Relaxed structures: Fe3Co2Ni

Biaxial strain was applied to Fe3Co2Ni in the (001) plane. Positive strain is tensile. The atoms and the rest of the lattice relaxed, so that the only stress is the imposed one.

Fe3Co2Ni (Cmmm), -2% biaxial strain in the (001) plane, spin-polarized, relaxed in PBE (VASP):
{"group": "Cmmm", "cell": {"a": 3.822, "b": 11.477, "c": 3.119}, "sites": [["Co", "4j", 0, 0.1642, 0.5], ["Fe", "2a", 0, 0, 0], ["Fe", "4i", 0, 0.3325, 0], ["Ni", "2c", 0, 0.5, 0.5]]}

Fe3Co2Ni (Cmmm), -1% biaxial strain in the (001) plane, spin-polarized, relaxed in PBE (VASP):
{"group": "Cmmm", "cell": {"a": 3.861, "b": 11.594, "c": 3.068}, "sites": [["Co", "4j", 0, 0.1643, 0.5], ["Fe", "2a", 0, 0, 0], ["Fe", "4i", 0, 0.3323, 0], ["Ni", "2c", 0, 0.5, 0.5]]}

Fe3Co2Ni (Cmmm), +2% biaxial strain in the (001) plane, other dimensions held, spin-polarized, relaxed in PBE (VASP):
{"group": "Cmmm", "cell": {"a": 3.978, "b": 11.946, "c": 3.017}, "sites": [["Co", "4j", 0, 0.1645, 0.5], ["Fe", "2a", 0, 0, 0], ["Fe", "4i", 0, 0.3319, 0], ["Ni", "2c", 0, 0.5, 0.5]]}
